Relaxed structures: SrGa3Al4

In SrGa3Al4, one Al atom in 16 was replaced by Si, Ge or Sn. All runs used one cell of 32 atoms, in which the atoms and the lattice relaxed.

SrGa3Al4 (P4/mmm), relaxed in PBEsol:
{"group": "P4/mmm", "cell": {"a": 4.49, "c": 7.894}, "sites": [["Al", "4i", 0, 0.5, 0.3266], ["Ga", "1b", 0, 0, 0.5], ["Ga", "2h", 0.5, 0.5, 0.1583], ["Sr", "1a", 0, 0, 0]]}

SrGa3Al4 (P4/mmm), relaxed in HSE06:
{"group": "P4/mmm", "cell": {"a": 4.529, "c": 7.959}, "sites": [["Al", "4i", 0, 0.5, 0.3279], ["Ga", "1b", 0, 0, 0.5], ["Ga", "2h", 0.5, 0.5, 0.1592], ["Sr", "1a", 0, 0, 0]]}

Si substituting for Al in SrGa3Al4 (P4/mmm), 1 in 16, relaxed in r2SCAN:
32
Lattice="0 9.0822 0 -9.0553 0 0 4.5277 4.5411 7.8495" pbc="T T T"
Sr 0 0.013 0.023
Sr 0 4.528 0.023
Ga -6.777 6.812 1.229
Ga -2.278 6.812 1.229
Ga -6.794 2.271 1.315
Ga -2.261 2.271 1.315
Al 0 6.812 2.548
Al -4.528 2.271 2.619
Si 0 2.271 2.584
Al -6.743 4.577 2.574
Al -2.312 4.577 2.574
Al -4.528 6.812 2.586
Al -6.743 9.046 2.574
Al -2.312 9.046 2.574
Ga 0 4.551 3.848
Ga 0 9.072 3.848
Ga -4.528 4.549 3.966
Ga -4.528 9.075 3.966
Al 0 11.353 5.201
Al -2.238 4.55 5.269
Al 2.238 4.55 5.269
Al -4.528 6.812 5.299
Al 0 6.812 5.269
Al -2.238 9.073 5.269
Al 2.238 9.073 5.269
Al -4.528 11.353 5.294
Ga -2.26 6.812 6.618
Ga 2.26 6.812 6.618
Ga -2.248 11.353 6.565
Ga 2.248 11.353 6.565
Sr 0 4.54 7.846
Sr 0 9.083 7.846

Si substituting for Al in SrGa3Al4 (P4/mmm), 1 in 16, relaxed in PBEsol:
32
Lattice="0 9.0569 0 -9.0338 0 0 4.5169 4.5285 7.787" pbc="T T T"
Sr 0 0.012 0.021
Sr 0 4.516 0.021
Ga -6.76 6.793 1.214
Ga -2.273 6.793 1.214
Ga -6.783 2.264 1.303
Ga -2.251 2.264 1.303
Al -6.73 4.563 2.544
Al -2.304 4.563 2.544
Al 0 6.793 2.515
Al -6.73 9.023 2.544
Al -2.304 9.023 2.544
Al -4.517 2.264 2.585
Si 0 2.264 2.554
Al -4.517 6.793 2.558
Ga 0 4.537 3.814
Ga 0 9.048 3.814
Ga -4.517 4.534 3.937
Ga -4.517 9.051 3.937
Al -2.231 4.541 5.237
Al 2.231 4.541 5.237
Al 0 6.793 5.234
Al -2.231 9.045 5.237
Al 2.231 9.045 5.237
Al 0 11.321 5.168
Al -4.517 6.793 5.266
Al -4.517 11.321 5.261
Ga -2.241 11.321 6.516
Ga 2.241 11.321 6.516
Ga -2.254 6.793 6.574
Ga 2.254 6.793 6.574
Sr 0 4.526 7.784
Sr 0 9.059 7.784

Si substituting for Al in SrGa3Al4 (P4/mmm), 1 in 16, relaxed in HSE06:
32
Lattice="0 9.1336 0 -9.1069 0 0 4.5535 4.5668 7.8544" pbc="T T T"
Sr 0 0.012 0.02
Sr 0 4.555 0.02
Ga -6.815 6.85 1.231
Ga -2.292 6.85 1.231
Ga -6.838 2.283 1.321
Ga -2.269 2.283 1.321
Al 0 6.85 2.548
Al -4.553 2.283 2.623
Si 0 2.283 2.589
Al -6.781 4.602 2.577
Al -2.326 4.602 2.577
Al -4.553 6.85 2.591
Al -6.781 9.098 2.577
Al -2.326 9.098 2.577
Ga 0 4.574 3.842
Ga 0 9.126 3.842
Ga -4.553 4.573 3.974
Ga -4.553 9.127 3.974
Al 0 11.417 5.2
Al -2.246 4.578 5.271
Al 2.246 4.578 5.271
Al -4.553 6.85 5.304
Al 0 6.85 5.268
Al -2.246 9.123 5.271
Al 2.246 9.123 5.271
Al -4.553 11.417 5.299
Ga -2.273 6.85 6.623
Ga 2.273 6.85 6.623
Ga -2.259 11.417 6.565
Ga 2.259 11.417 6.565
Sr 0 4.565 7.852
Sr 0 9.136 7.852

Ge substituting for Al in SrGa3Al4 (P4/mmm), 1 in 16, relaxed in r2SCAN:
32
Lattice="0 9.0863 0 -9.0796 0 0 4.5398 4.5432 7.8678" pbc="T T T"
Sr 0 0.008 0.013
Sr 0 4.536 0.013
Ga -6.797 6.815 1.231
Ga -2.283 6.815 1.231
Ga -6.76 2.272 1.293
Ga -2.32 2.272 1.293
Al -4.54 2.272 2.63
Ge 0 2.272 2.573
Al -6.765 4.579 2.582
Al -2.315 4.579 2.582
Al -4.54 6.815 2.591
Al 0 6.815 2.551
Al -6.765 9.051 2.582
Al -2.315 9.051 2.582
Ga 0 4.587 3.889
Ga 0 9.043 3.889
Ga -4.54 4.553 3.977
Ga -4.54 9.076 3.977
Al 0 11.358 5.227
Al -2.251 4.554 5.282
Al 2.251 4.554 5.282
Al -4.54 6.815 5.313
Al 0 6.815 5.296
Al -2.251 9.076 5.282
Al 2.251 9.076 5.282
Al -4.54 11.358 5.304
Ga -2.267 6.815 6.629
Ga 2.267 6.815 6.629
Ga -2.257 11.358 6.581
Ga 2.257 11.358 6.581
Sr 0 4.538 7.86
Sr 0 9.091 7.86

Ge substituting for Al in SrGa3Al4 (P4/mmm), 1 in 16, relaxed in PBEsol:
32
Lattice="0 9.071 0 -9.0549 0 0 4.5275 4.5355 7.8034" pbc="T T T"
Sr 0 4.532 0.008
Sr 0 9.075 0.008
Ga -6.777 6.803 1.221
Ga -2.278 6.803 1.221
Ga -6.744 2.268 1.277
Ga -2.311 2.268 1.277
Ge 0 2.268 2.541
Al 0 6.803 2.519
Al -4.527 2.268 2.598
Al -6.75 4.565 2.551
Al -2.305 4.565 2.551
Al -4.527 6.803 2.563
Al -6.75 9.041 2.551
Al -2.305 9.041 2.551
Ga -4.527 4.543 3.945
Ga 0 4.574 3.855
Ga 0 9.032 3.855
Ga -4.527 9.064 3.945
Al -2.241 4.546 5.25
Al 2.241 4.546 5.25
Al -2.241 9.061 5.25
Al 2.241 9.061 5.25
Al 0 11.339 5.197
Al -4.527 6.803 5.276
Al 0 6.803 5.257
Al -4.527 11.339 5.27
Ga -2.25 11.339 6.533
Ga 2.25 11.339 6.533
Ga -2.26 6.803 6.579
Ga 2.26 6.803 6.579
Sr 0 9.076 7.798
Sr 0 13.602 7.798

Ge substituting for Al in SrGa3Al4 (P4/mmm), 1 in 16, relaxed in HSE06:
32
Lattice="0 9.1391 0 -9.1335 0 0 4.5667 4.5695 7.8742" pbc="T T T"
Sr 0 4.566 0.009
Sr 0 9.143 0.009
Ga -6.836 6.854 1.236
Ga -2.297 6.854 1.236
Ga -6.805 2.285 1.297
Ga -2.328 2.285 1.297
Al -4.567 2.285 2.634
Ge 0 2.285 2.579
Al -6.805 4.602 2.585
Al -2.329 4.602 2.585
Al -4.567 6.854 2.595
Al 0 6.854 2.553
Al -6.805 9.107 2.585
Al -2.329 9.107 2.585
Ga 0 4.606 3.888
Ga 0 9.103 3.888
Ga -4.567 4.578 3.982
Ga -4.567 9.13 3.982
Al 0 11.424 5.238
Al -2.262 4.58 5.285
Al 2.262 4.58 5.285
Al -4.567 6.854 5.317
Al 0 6.854 5.295
Al -2.262 9.129 5.285
Al 2.262 9.129 5.285
Al -4.567 11.424 5.308
Ga -2.281 6.854 6.632
Ga 2.281 6.854 6.632
Ga -2.271 11.424 6.585
Ga 2.271 11.424 6.585
Sr 0 4.565 7.867
Sr 0 9.144 7.867

Sn substituting for Al in SrGa3Al4 (P4/mmm), 1 in 16, relaxed in r2SCAN:
32
Lattice="0 9.1357 0 -9.1238 0 0 4.5619 4.5678 7.8986" pbc="T T T"
Ga -6.713 2.284 1.237
Ga -2.411 2.284 1.237
Ga -6.839 6.852 1.251
Ga -2.285 6.852 1.251
Al -4.562 2.284 2.649
Sn 0 2.284 2.553
Al -6.801 4.604 2.594
Al -2.323 4.604 2.594
Al -4.562 6.852 2.603
Al 0 6.852 2.576
Al -6.801 9.1 2.594
Al -2.323 9.1 2.594
Ga -4.562 4.576 3.985
Ga 0 4.653 3.978
Ga -4.562 9.127 3.985
Ga 0 9.051 3.978
Al -2.277 4.568 5.303
Al 2.277 4.568 5.303
Al -4.562 6.852 5.32
Al 0 6.852 5.338
Al -2.277 9.135 5.303
Al 2.277 9.135 5.303
Al -4.562 11.42 5.313
Al 0 11.42 5.334
Ga -2.281 6.852 6.623
Ga 2.281 6.852 6.623
Ga -2.284 11.42 6.618
Ga 2.284 11.42 6.618
Sr 0 9.149 7.888
Sr -4.562 9.157 7.87
Sr -4.562 13.682 7.87
Sr 0 13.69 7.888

Sn substituting for Al in SrGa3Al4 (P4/mmm), 1 in 16, relaxed in PBEsol:
32
Lattice="0 9.1073 0 -9.1107 0 0 4.5553 4.5536 7.8344" pbc="T T T"
Ga -6.699 2.277 1.22
Ga -2.412 2.277 1.22
Ga -6.83 6.83 1.241
Ga -2.281 6.83 1.241
Sn 0 2.277 2.519
Al 0 6.83 2.547
Al -4.555 2.277 2.621
Al -6.797 4.582 2.563
Al -2.314 4.582 2.563
Al -4.555 6.83 2.571
Al -6.797 9.078 2.563
Al -2.314 9.078 2.563
Ga -4.555 4.561 3.949
Ga 0 4.633 3.948
Ga 0 9.028 3.948
Ga -4.555 9.1 3.949
Al -2.275 4.551 5.268
Al 2.275 4.551 5.268
Al -4.555 6.83 5.282
Al 0 6.83 5.306
Al -2.275 9.11 5.268
Al 2.275 9.11 5.268
Al -4.555 11.384 5.283
Al 0 11.384 5.305
Ga -2.281 6.83 6.568
Ga 2.281 6.83 6.568
Ga -2.283 11.384 6.572
Ga 2.283 11.384 6.572
Sr -4.555 9.131 7.804
Sr 0 9.121 7.827
Sr -4.555 13.637 7.804
Sr 0 13.647 7.827

Sn substituting for Al in SrGa3Al4 (P4/mmm), 1 in 16, relaxed in HSE06:
32
Lattice="0 9.1905 0 -9.1732 0 0 4.5866 4.5953 7.9058" pbc="T T T"
Ga -6.753 2.298 1.239
Ga -2.42 2.298 1.239
Ga -6.876 6.893 1.257
Ga -2.297 6.893 1.257
Sn 0 2.298 2.559
Al -6.839 4.626 2.596
Al -2.334 4.626 2.596
Al -4.587 6.893 2.607
Al 0 6.893 2.581
Al -6.839 9.16 2.596
Al -2.334 9.16 2.596
Al -4.587 2.298 2.654
Ga -4.587 4.603 3.988
Ga 0 4.673 3.979
Ga 0 9.113 3.979
Ga -4.587 9.182 3.988
Al -2.288 4.593 5.308
Al 2.288 4.593 5.308
Al -4.587 6.893 5.323
Al 0 6.893 5.339
Al -2.288 9.192 5.308
Al 2.288 9.192 5.308
Al -4.587 11.488 5.318
Al 0 11.488 5.343
Ga -2.294 6.893 6.623
Ga 2.294 6.893 6.623
Ga -2.299 11.488 6.625
Ga 2.299 11.488 6.625
Sr -4.587 9.214 7.873
Sr 0 9.204 7.897
Sr -4.587 13.763 7.873
Sr 0 13.772 7.897
